Relaxed structures from a DFT study of Zn on Mg's site in MgF2 (P42/mnm)

They can include metastable forms and reference structures, such as a clean host or a free molecule. Learned potentials proposed many of the starting structures, and made any amorphous part.

A periodic cell (F52Mg25Zn, charge +1, net moment 1 μB), relaxed in DD-RSH-CAM:
78
Lattice="9.2388 0 -3.0447 0 4.6194 -9.1341 4.6194 9.2388 0" pbc="T T T"
F 8.406 5.455 -10.804
Mg 6.875 6.987 -10.675
F 10.164 8.314 -10.67
F 8.372 10.117 -10.654
F 10.161 12.955 -10.666
Mg 11.534 11.531 -10.611
F 6.056 6.016 -9.167
F 7.853 7.793 -9.166
Zn 0.002 4.619 -9.134
Mg 4.632 4.618 -9.138
Mg 9.284 4.575 -9.084
F 1.303 5.918 -9.136
F 10.638 6.015 -9.147
F 3.17 7.792 -9.138
Mg 4.602 9.24 -9.133
Mg 9.261 9.207 -9.128
F 6.029 10.647 -9.139
F 10.645 10.639 -9.119
F 7.839 12.444 -9.141
F 12.457 12.469 -9.144
F 0.921 3.7 -7.605
F 5.523 3.727 -7.615
F 3.706 5.525 -7.628
F 8.348 5.508 -7.625
Mg 2.339 6.938 -7.573
Mg 6.938 6.922 -7.614
F 5.515 8.328 -7.632
F 10.153 8.321 -7.604
F 8.345 10.114 -7.621
F 3.713 10.153 -7.621
F 12.949 10.165 -7.638
Mg 6.966 11.516 -7.611
Mg 11.538 11.561 -7.602
F 3.22 3.209 -6.096
F 7.828 3.217 -6.081
Mg 4.618 4.627 -6.093
Mg 9.231 4.617 -6.077
F 6.027 6.032 -6.09
F 10.643 6.019 -6.1
F 3.221 7.839 -6.078
F 7.837 7.826 -6.088
Mg 4.633 9.241 -6.1
Mg 9.246 9.231 -6.085
F 6.036 10.64 -6.096
F 10.644 10.649 -6.082
Mg 2.326 2.296 -4.576
Mg 6.898 2.341 -4.567
F 5.518 3.744 -4.557
F 10.151 3.704 -4.557
F 3.711 5.536 -4.574
Mg 2.312 6.929 -4.567
Mg 6.926 6.936 -4.564
Mg 11.525 6.919 -4.605
F 5.516 8.35 -4.553
F 8.34 10.131 -4.563
F 12.943 10.158 -4.573
F 0.915 3.693 -4.54
F 8.348 5.53 -4.546
F 10.157 8.333 -4.55
F 3.218 3.219 -3.059
Mg 4.58 9.283 -3.094
F 1.407 1.389 -3.033
F 6.025 1.414 -3.037
F 7.835 3.211 -3.039
Mg 9.262 4.618 -3.045
Mg 4.603 4.651 -3.05
F 6.011 6.065 -3.011
F 10.694 6.066 -3.04
F 3.226 7.843 -3.031
F 7.808 7.842 -3.01
F 12.561 7.939 -3.042
Mg 9.232 9.24 -3.04
Mg 2.331 2.327 -1.567
F 3.703 0.902 -1.512
F 5.492 3.741 -1.524
F 3.7 5.544 -1.508
Mg 6.989 6.871 -1.503
F 5.459 8.402 -1.373

A periodic cell (F52Mg25Zn, charge -2), relaxed in HSE06:
78
Lattice="9.2388 0 -3.0447 0 4.6194 -9.1341 4.6194 9.2388 0" pbc="T T T"
Mg 6.919 6.911 -10.661
F 8.364 10.119 -10.668
Mg 11.509 11.574 -10.653
F 10.138 8.329 -10.644
F 10.058 12.926 -10.534
F 8.258 5.604 -10.446
Mg 4.624 9.259 -9.156
F 6.189 10.44 -9.16
Mg 4.55 4.666 -9.117
Mg 9.225 4.672 -9.116
F 1.471 6.11 -9.15
F 5.929 6.078 -9.111
F 10.586 6.152 -9.061
F 3.239 7.865 -9.146
F 7.786 7.883 -9.109
Mg 9.232 9.222 -9.139
F 10.636 10.624 -9.133
F 7.895 12.415 -9.121
F 12.462 12.448 -9.117
Zn 4.851 13.131 -9.125
F 12.927 10.159 -7.668
F 5.549 3.76 -7.638
F 3.702 5.531 -7.552
F 8.3 5.555 -7.572
Mg 2.266 6.906 -7.615
Mg 6.897 6.936 -7.614
Mg 11.558 6.966 -7.609
F 5.486 8.318 -7.617
F 10.145 8.368 -7.597
F 8.334 10.147 -7.639
F 3.705 10.182 -7.638
Mg 6.931 11.546 -7.63
Mg 11.537 11.566 -7.619
F 1.369 3.801 -6.975
F 7.783 3.274 -6.115
Mg 4.652 4.591 -6.078
Mg 9.225 4.627 -6.084
F 6.019 6.016 -6.079
F 10.643 6.023 -6.098
F 3.204 7.866 -6.116
F 7.802 7.859 -6.114
Mg 4.607 9.261 -6.125
Mg 9.179 9.293 -6.103
F 6.078 10.573 -6.09
F 10.576 10.695 -6.12
F 3.473 3.039 -6.025
F 12.902 10.216 -4.787
F 5.501 8.312 -4.674
F 10.076 8.313 -4.717
Mg 2.32 2.345 -4.598
Mg 6.944 2.286 -4.57
F 10.139 3.712 -4.591
F 3.709 5.52 -4.582
F 8.313 5.5 -4.59
Mg 6.934 6.954 -4.551
Mg 11.519 6.953 -4.583
F 0.905 3.741 -4.489
F 5.573 3.724 -4.542
F 8.303 10.102 -4.51
F 5.998 1.405 -3.057
F 1.37 1.499 -3.13
Mg 9.232 4.576 -3.059
F 6.082 5.939 -3.073
F 10.64 5.916 -3.061
F 8.08 7.658 -3.112
F 3.236 7.828 -3.077
F 11.853 8.026 -3.052
Mg 9.326 9.166 -3.051
Mg 4.624 9.285 -3.081
F 3.23 3.244 -3.048
F 7.824 3.217 -3.042
Mg 4.63 4.625 -3.049
F 5.942 8.36 -2.138
F 3.719 0.908 -1.571
Mg 2.284 2.281 -1.551
F 5.506 3.685 -1.544
F 3.717 5.559 -1.541
Mg 6.983 6.909 -1.532

A periodic cell (F52Mg25Zn, charge -2), relaxed in DD-RSH-CAM:
78
Lattice="9.2388 0 -3.0447 0 4.6194 -9.1341 4.6194 9.2388 0" pbc="T T T"
F 8.361 10.114 -10.676
Mg 6.917 6.908 -10.647
F 10.131 8.337 -10.629
Mg 11.476 11.546 -10.646
F 10.042 12.927 -10.54
F 8.236 5.618 -10.364
Mg 4.643 9.269 -9.159
F 6.184 10.471 -9.162
Mg 4.556 4.658 -9.117
Mg 9.239 4.671 -9.088
F 5.933 6.082 -9.099
F 1.544 6.169 -9.145
F 10.618 6.155 -9.064
F 3.275 7.89 -9.144
F 7.772 7.889 -9.101
Mg 9.209 9.229 -9.133
F 10.618 10.632 -9.125
F 7.878 12.418 -9.123
F 12.435 12.432 -9.113
Zn 4.786 13.173 -9.125
F 12.943 10.151 -7.682
F 5.531 3.748 -7.628
F 3.72 5.526 -7.556
F 8.311 5.546 -7.557
Mg 2.297 6.934 -7.61
Mg 6.902 6.933 -7.613
Mg 11.558 6.967 -7.612
F 5.502 8.337 -7.617
F 10.134 8.371 -7.608
F 8.335 10.148 -7.622
F 3.704 10.161 -7.632
Mg 6.936 11.563 -7.612
Mg 11.536 11.558 -7.618
F 1.349 3.786 -6.958
F 7.775 3.267 -6.121
Mg 4.651 4.595 -6.075
Mg 9.217 4.614 -6.074
F 6.027 6.021 -6.082
F 10.633 6.024 -6.108
F 7.801 7.845 -6.117
F 3.219 7.861 -6.105
Mg 4.617 9.26 -6.133
Mg 9.19 9.284 -6.108
F 6.078 10.594 -6.089
F 10.575 10.698 -6.129
F 3.453 3.068 -6.001
F 12.88 10.225 -4.865
F 5.512 8.328 -4.688
F 10.067 8.315 -4.718
Mg 2.33 2.347 -4.59
Mg 6.94 2.282 -4.585
F 10.136 3.715 -4.59
F 3.725 5.517 -4.577
F 8.317 5.485 -4.583
Mg 6.938 6.948 -4.562
Mg 11.486 6.923 -4.595
F 0.897 3.745 -4.473
F 5.571 3.73 -4.547
F 8.326 10.108 -4.527
F 6.021 1.391 -3.058
F 1.407 1.503 -3.122
F 3.246 3.24 -3.052
Mg 4.64 4.624 -3.054
Mg 9.226 4.555 -3.052
F 10.611 5.885 -3.062
F 6.085 5.951 -3.081
F 8.06 7.673 -3.132
F 3.216 7.813 -3.082
F 11.819 7.937 -3.055
Mg 9.322 9.165 -3.059
Mg 4.64 9.285 -3.106
F 7.821 3.193 -3.043
F 5.921 8.341 -2.154
F 3.738 0.907 -1.57
F 5.518 3.702 -1.55
Mg 6.983 6.92 -1.552
Mg 2.319 2.305 -1.546
F 3.721 5.539 -1.55

A periodic cell (F52Mg25Zn, charge -1, atomic moments summing to 0.7 μB), relaxed in r2SCAN:
78
Lattice="9.2388 0 -3.0447 0 4.6194 -9.1341 4.6194 9.2388 0" pbc="T T T"
Mg 6.891 6.953 -10.63
F 10.144 8.336 -10.627
F 8.327 10.136 -10.648
Mg 11.521 11.532 -10.633
F 10.133 12.949 -10.628
F 8.227 5.625 -10.372
Mg 4.588 4.638 -9.127
Mg 9.231 4.619 -9.092
F 10.648 6.035 -9.101
F 1.537 6.129 -9.131
F 5.934 6.075 -9.096
F 3.253 7.886 -9.128
F 7.78 7.908 -9.097
Mg 9.223 9.236 -9.121
Mg 4.619 9.279 -9.125
F 6.034 10.64 -9.129
F 10.612 10.634 -9.113
F 7.849 12.447 -9.127
F 12.434 12.444 -9.1
F 5.515 3.727 -7.621
F 3.712 5.538 -7.578
F 8.32 5.552 -7.569
Mg 6.914 6.937 -7.605
Mg 11.542 6.932 -7.607
Mg 2.325 6.952 -7.59
F 5.523 8.345 -7.599
F 10.138 8.333 -7.601
F 3.695 10.138 -7.584
F 8.322 10.146 -7.605
F 12.937 10.154 -7.641
Mg 6.939 11.546 -7.595
Mg 11.533 11.552 -7.599
F 0.979 3.642 -7.376
F 3.274 3.187 -6.06
F 7.777 3.288 -6.106
Mg 4.622 4.62 -6.084
Mg 9.223 4.619 -6.079
F 6.015 6.023 -6.081
F 10.623 6.015 -6.092
F 3.226 7.85 -6.071
F 7.835 7.842 -6.084
Mg 4.624 9.245 -6.085
Mg 9.224 9.247 -6.083
F 6.06 10.592 -6.064
F 10.558 10.688 -6.11
F 12.852 10.241 -4.843
Mg 2.315 2.31 -4.566
Mg 6.9 2.329 -4.576
F 5.52 3.726 -4.561
F 10.148 3.717 -4.577
F 3.707 5.533 -4.565
F 8.324 5.521 -4.563
Mg 6.936 6.927 -4.561
Mg 11.527 6.911 -4.572
F 5.533 8.314 -4.594
F 10.143 8.328 -4.587
F 0.91 3.706 -4.524
F 8.331 10.138 -4.549
F 1.42 1.411 -3.066
F 3.236 3.232 -3.056
F 6.056 5.973 -3.065
F 3.205 7.819 -3.065
F 7.901 7.8 -3.065
Mg 4.624 9.235 -3.072
Zn 9.199 0.046 -3.038
F 5.995 1.425 -3.041
F 7.806 3.23 -3.036
Mg 4.621 4.634 -3.045
Mg 9.224 4.586 -3.038
F 10.588 5.98 -3.038
F 12.355 7.698 -3.035
Mg 9.261 9.228 -3.042
F 5.607 8.258 -1.741
F 3.724 0.918 -1.543
Mg 2.332 2.33 -1.537
F 5.517 3.736 -1.518
F 3.696 5.52 -1.541
Mg 6.948 6.921 -1.531
